Relaxed structures: BaAgGa6

In BaAgGa6, every Ga atom was replaced by Si or Zn. Each began in the structure of BaAgGa6, and the atoms and the lattice relaxed within its symmetry.

BaAgGa6 (P4/mmm), relaxed in SOGGA11 (VASP):
{"group": "P4/mmm", "cell": {"a": 4.693, "c": 8.095}, "sites": [["Ag", "1b", 0, 0, 0.5], ["Ba", "1a", 0, 0, 0], ["Ga", "2h", 0.5, 0.5, 0.1628], ["Ga", "4i", 0, 0.5, 0.3307]]}

BaAgSi6 (P4/mmm), relaxed in SOGGA11 (VASP):
{"group": "P4/mmm", "cell": {"a": 4.84, "c": 6.971}, "sites": [["Ag", "1b", 0, 0, 0.5], ["Ba", "1a", 0, 0, 0], ["Si", "2h", 0.5, 0.5, 0.1943], ["Si", "4i", 0, 0.5, 0.3283]]}

BaAgSi6 (P4/mmm), relaxed in r2SCAN (VASP):
{"group": "P4/mmm", "cell": {"a": 4.776, "c": 6.902}, "sites": [["Ag", "1b", 0, 0, 0.5], ["Ba", "1a", 0, 0, 0], ["Si", "2h", 0.5, 0.5, 0.1934], ["Si", "4i", 0, 0.5, 0.3281]]}

BaAgZn6 (P4/mmm), unstable to distortion according to a learned potential, relaxed in SOGGA11 (VASP):
{"group": "P4/mmm", "cell": {"a": 4.655, "c": 8.257}, "sites": [["Ag", "1b", 0, 0, 0.5], ["Ba", "1a", 0, 0, 0], ["Zn", "2h", 0.5, 0.5, 0.1693], ["Zn", "4i", 0, 0.5, 0.3331]]}

BaAgSi6 (P4/mmm), held on the lattice of BaAgGa6, relaxed in PBEsol (VASP):
{"group": "P4/mmm", "cell": {"a": 4.562, "c": 7.887}, "sites": [["Ag", "1b", 0, 0, 0.5], ["Ba", "1a", 0, 0, 0], ["Si", "2h", 0.5, 0.5, 0.2158], ["Si", "4i", 0, 0.5, 0.3414]]}

BaAgSi6 (P4/mmm), held on the lattice of BaAgGa6, relaxed in SOGGA11 (VASP):
{"group": "P4/mmm", "cell": {"a": 4.693, "c": 8.094}, "sites": [["Ag", "1b", 0, 0, 0.5], ["Ba", "1a", 0, 0, 0], ["Si", "2h", 0.5, 0.5, 0.2298], ["Si", "4i", 0, 0.5, 0.3463]]}

BaAgSi6 (P4/mmm), held on the lattice of BaAgGa6, relaxed in r2SCAN (VASP):
{"group": "P4/mmm", "cell": {"a": 4.616, "c": 7.917}, "sites": [["Ag", "1b", 0, 0, 0.5], ["Ba", "1a", 0, 0, 0], ["Si", "2h", 0.5, 0.5, 0.2253], ["Si", "4i", 0, 0.5, 0.3444]]}
